Computed properties of MnTiSe3 (R3m)

The starting structure is that of Bi2Te3 (R-3m), with Bi replaced by equal parts of Mn and Ti and Te replaced by Se in one ordered arrangement.

VASP relaxed the cell in rev-vdW-DF2, with PBE PAW potentials (Ti_sv, Mn_pv, Se), a 500 eV cutoff, Gaussian smearing of 0.1 eV.

Computing times, on virtual CPUs of a shared server
Method | k-points | One run
rev-vdW-DF2 (VASP) | 12×12×12 | 1.8 min on 16 CPUs
One run is the wall time to compute the 5-atom cell from scratch, at fixed geometry with those k-points, plus any analysis of its bands, orbitals and charges, which differs between methods.

The density of states is a broadened average over interpolated bands, and can be 20% or more from the value at the Fermi level itself. The formation energy's elemental references include antiferromagnetic fcc Mn. Bulk MnTiSe3 was computed with parallel spins. At its relaxed geometry under rev-vdW-DF2, one antiparallel start ends about 25 meV per magnetic atom lower, so the moment, gap and stability given are not the ground state's. The k-mesh alone can make changes of about 3% in the density of states, so its trend here is hardly resolved.

Formation energy (eV/atom): rev-vdW-DF2 gives −0.730
Spin moment per atom (μB): rev-vdW-DF2 gives 0.92
Volume per atom (Å³): rev-vdW-DF2 gives 20.60
Density of states at E_F (states/eV per atom): rev-vdW-DF2 gives 0.66

It has no band gap in rev-vdW-DF2, and the states at the Fermi level are mainly Ti d, Se p and Mn d.

{"space_group": "R3m (No. 160, hexagonal axes)", "abc_angstrom": [3.586, 3.586, 27.742], "angles": [90, 90, 120], "sites": [["Ti", "3a", 0, 0, 0.6051], ["Mn", "3a", 0, 0, 0.3978], ["Se", "3a", 0, 0, 0.7797], ["Se", "3a", 0, 0, 0.9987], ["Se", "3a", 0, 0, 0.2188]]}